Al3RhN (Pm-3m)

Al3RhN was derived from Fe3RhN (Pm-3m) by replacing Fe by Al.

We optimised the atoms and lattice with plane-wave LDA in VASP, keeping the symmetry. For comparison we relaxed it with the machine-learned potential PET-OMat-S and PBEsol (GPAW).

Computing times, on virtual CPUs of a shared server
Method | k-points | One run
LDA (VASP) | 10×10×10 | not given
PBEsol (GPAW) | 10×10×10 | 65 s on 2 CPUs
r2SCAN (VASP) | 10×10×10 | not given
PET-OMat-S | n/a | under 1 s on 1 CPU
One run is the wall time to compute the 5-atom cell from scratch, at fixed geometry with those k-points, plus any analysis of its bands, orbitals and charges, which differs between methods.

A machine-learned potential finds that this structure, once disturbed, distorts and gains at least 232 meV per atom. The density of states is a broadened average over interpolated bands, and can be 20% or more from the value at the Fermi level itself.

The crystal is cubic, Pm-3m (No. 221), with a = 3.895 Å. Its sites are N 1b (1/2, 1/2, 1/2); Al 3c (0, 1/2, 1/2); Rh 1a (0, 0, 0).

At 0 K, LDA finds no imaginary vibration at the zone centre, though PET-OMat-S finds it unstable, with imaginary vibration in a supercell of 40 atoms (down to 107i cm⁻¹).

Property | Method and value
Formation energy (eV/atom) | LDA gives −0.633, PET-OMat-S gives −0.496
Volume per atom (Å³) | LDA gives 11.82, PET-OMat-S gives 12.34, PBEsol gives 12.17
Bulk modulus (GPa) | LDA gives 187, PET-OMat-S gives 177
Density of states at E_F (states/eV per atom) | LDA gives 0.28, PBEsol gives 0.28
Shear modulus (GPa) | LDA gives 57, PET-OMat-S gives 46
Debye temperature from elasticity (K) | LDA gives 470, PET-OMat-S gives 429
Highest phonon at Γ (cm⁻¹) | LDA gives 630, PET-OMat-S gives 583

It has no band gap in LDA.